Relaxed structures: ScAg2

In ScAg2, every Sc atom was replaced by Y or Lu. Each began in the structure of ScAg2, and the atoms and the lattice relaxed within its symmetry.

YAg2 (I4/mmm), held on the lattice of ScAg2, relaxed in PBEsol (VASP):
{"group": "I4/mmm", "cell": {"a": 3.501, "c": 8.819}, "sites": [["Ag", "4e", 0, 0, 0.3277], ["Y", "2a", 0, 0, 0]]}
